Relaxed structures: HfFeRhIn

One point defect at a time was put into HfFeRhIn: Hf-on-Fe antisite; Rh vacancy; Hf-on-In antisite. The perfect cell has 32 atoms. Its lattice was held, and the atoms relaxed.

A neutral Hf-on-Fe antisite in HfFeRhIn (F-43m), 32-atom cell, spin-polarized, relaxed in r2SCAN (doubtful):
{"group": "F-43m", "cell": {"a": 12.634}, "sites": [["Fe", "4c", 0.25, 0.25, 0.25], ["Fe", "24f", 0, 0, 0.25], ["Hf", "4d", 0.25, 0.25, 0.75], ["Hf", "16e", 0.1198, 0.1198, 0.6198], ["Hf", "16e", 0.1259, 0.1259, 0.1259], ["In", "16e", 0.1204, 0.1204, 0.8796], ["In", "16e", 0.1268, 0.1268, 0.3732], ["Rh", "4a", 0, 0, 0], ["Rh", "4b", 0, 0, 0.5], ["Rh", "24g", 0.0035, 0.25, 0.75]]}

A neutral Hf-on-Fe antisite in HfFeRhIn (F-43m), 32-atom cell, spin-polarized, relaxed in PBEsol:
{"group": "F-43m", "cell": {"a": 12.558}, "sites": [["Fe", "4c", 0.25, 0.25, 0.25], ["Fe", "24f", 0, 0, 0.2499], ["Hf", "4d", 0.25, 0.25, 0.75], ["Hf", "16e", 0.1191, 0.1191, 0.6191], ["Hf", "16e", 0.1265, 0.1265, 0.1265], ["In", "16e", 0.1203, 0.1203, 0.8797], ["In", "16e", 0.1274, 0.1274, 0.3726], ["Rh", "4a", 0, 0, 0], ["Rh", "4b", 0, 0, 0.5], ["Rh", "24g", 0.0037, 0.25, 0.75]]}

A neutral Rh vacancy in HfFeRhIn (F-43m), 32-atom cell, spin-polarized, relaxed in r2SCAN:
{"group": "F-43m", "cell": {"a": 12.634}, "sites": [["Fe", "4c", 0.25, 0.25, 0.25], ["Fe", "4d", 0.25, 0.25, 0.75], ["Fe", "24f", 0, 0, 0.2521], ["Hf", "16e", 0.1246, 0.1246, 0.1246], ["Hf", "16e", 0.1256, 0.1256, 0.6256], ["In", "16e", 0.1197, 0.1197, 0.8803], ["In", "16e", 0.1247, 0.1247, 0.3753], ["Rh", "4b", 0, 0, 0.5], ["Rh", "24g", 0.0013, 0.25, 0.75]]}

A neutral Rh vacancy in HfFeRhIn (F-43m), 32-atom cell, spin-polarized, relaxed in PBEsol (doubtful):
{"group": "F-43m", "cell": {"a": 12.558}, "sites": [["Fe", "4c", 0.25, 0.25, 0.25], ["Fe", "4d", 0.25, 0.25, 0.75], ["Fe", "24f", 0, 0, 0.2526], ["Hf", "16e", 0.1225, 0.1225, 0.1225], ["Hf", "16e", 0.1256, 0.1256, 0.6256], ["In", "16e", 0.1193, 0.1193, 0.8807], ["In", "16e", 0.1253, 0.1253, 0.3747], ["Rh", "4b", 0, 0, 0.5], ["Rh", "24g", 0.0007, 0.25, 0.75]]}

A neutral Hf-on-In antisite in HfFeRhIn (F-43m), 32-atom cell, relaxed in r2SCAN:
{"group": "F-43m", "cell": {"a": 12.634}, "sites": [["Fe", "16e", 0.1242, 0.1242, 0.1242], ["Fe", "16e", 0.1279, 0.1279, 0.6279], ["Hf", "4a", 0, 0, 0], ["Hf", "4b", 0, 0, 0.5], ["Hf", "4d", 0.25, 0.25, 0.75], ["Hf", "24g", 0.0029, 0.25, 0.25], ["In", "4c", 0.25, 0.25, 0.25], ["In", "24f", 0, 0, 0.2495], ["Rh", "16e", 0.1244, 0.1244, 0.3756], ["Rh", "16e", 0.1273, 0.1273, 0.8727]]}

A neutral Hf-on-In antisite in HfFeRhIn (F-43m), 32-atom cell, relaxed in PBEsol:
{"group": "F-43m", "cell": {"a": 12.558}, "sites": [["Fe", "16e", 0.1243, 0.1243, 0.1243], ["Fe", "16e", 0.1282, 0.1282, 0.6282], ["Hf", "4a", 0, 0, 0], ["Hf", "4b", 0, 0, 0.5], ["Hf", "4d", 0.25, 0.25, 0.75], ["Hf", "24g", 0.0028, 0.25, 0.25], ["In", "4c", 0.25, 0.25, 0.25], ["In", "24f", 0, 0, 0.2495], ["Rh", "16e", 0.1244, 0.1244, 0.3756], ["Rh", "16e", 0.127, 0.127, 0.873]]}
